Relaxed structures: Th2Cu

In Th2Cu, every Cu atom was replaced by Al, Zn or Ag. Each began in the structure of Th2Cu, and the atoms and the lattice relaxed within its symmetry.

Th2Cu (I4/mcm), relaxed in r2SCAN+SOC:
{"group": "I4/mcm", "cell": {"a": 7.298, "c": 5.735}, "sites": [["Cu", "4a", 0, 0, 0.25], ["Th", "8h", 0.1613, 0.3387, 0.5]]}

Th2Al (I4/mcm), relaxed in r2SCAN+SOC:
{"group": "I4/mcm", "cell": {"a": 7.66, "c": 5.771}, "sites": [["Al", "4a", 0, 0, 0.25], ["Th", "8h", 0.1573, 0.3427, 0.5]]}

Th2Ag (I4/mcm), held on the lattice of Th2Cu, relaxed in r2SCAN:
{"group": "I4/mcm", "cell": {"a": 7.314, "c": 5.712}, "sites": [["Ag", "4a", 0, 0, 0.25], ["Th", "8h", 0.1539, 0.3461, 0.5]]}

Th2Ag (I4/mcm), held on the lattice of Th2Cu, relaxed in PBEsol:
{"group": "I4/mcm", "cell": {"a": 7.212, "c": 5.624}, "sites": [["Ag", "4a", 0, 0, 0.25], ["Th", "8h", 0.1538, 0.3462, 0.5]]}
